Relaxed structures: Cu3PO4

In Cu3PO4, every Cu atom was replaced by Li, Ag or Au. Each began in the structure of Cu3PO4, and the atoms and the lattice relaxed within its symmetry.

Cu3PO4 (P-3m1), relaxed in rVV10 (doubtful: two programs disagree under rVV10):
{"group": "P-3m1", "cell": {"a": 6.37, "c": 5.391}, "sites": [["Cu", "6i", 0.1351, 0.2701, 0.2297], ["O", "2d", "1/3", "2/3", 0.0902], ["O", "6i", 0.2014, 0.4028, 0.693], ["P", "2d", "1/3", "2/3", 0.8007]]}

Li3PO4 (P-3m1), relaxed in rVV10 (doubtful: two programs disagree under rVV10):
{"group": "P-3m1", "cell": {"a": 6.09, "c": 5.019}, "sites": [["Li", "6i", 0.1746, 0.3493, 0.3019], ["O", "2d", "1/3", "2/3", 0.1219], ["O", "6i", 0.1932, 0.3864, 0.707], ["P", "2d", "1/3", "2/3", 0.8106]]}

Ag3PO4 (P-3m1), relaxed in r2SCAN+D3(BJ) (doubtful: two programs disagree under rVV10):
{"group": "P-3m1", "cell": {"a": 6.821, "c": 5.38}, "sites": [["Ag", "6i", 0.1443, 0.2886, 0.228], ["O", "2d", "1/3", "2/3", 0.0633], ["O", "6i", 0.211, 0.422, 0.6755], ["P", "2d", "1/3", "2/3", 0.7767]]}

Ag3PO4 (P-3m1), relaxed in rVV10 (doubtful: two programs disagree under rVV10):
{"group": "P-3m1", "cell": {"a": 6.895, "c": 5.545}, "sites": [["Ag", "6i", 0.1465, 0.2929, 0.2254], ["O", "2d", "1/3", "2/3", 0.0518], ["O", "6i", 0.2106, 0.4212, 0.6688], ["P", "2d", "1/3", "2/3", 0.7693]]}

Au3PO4 (P-3m1), unstable to distortion according to a learned potential, relaxed in rVV10 (doubtful: two programs disagree under rVV10):
{"group": "P-3m1", "cell": {"a": 7.186, "c": 5.284}, "sites": [["Au", "6i", 0.1399, 0.2799, 0.1938], ["O", "2d", "1/3", "2/3", 0.9702], ["O", "6i", 0.2147, 0.4294, 0.5751], ["P", "2d", "1/3", "2/3", 0.6737]]}
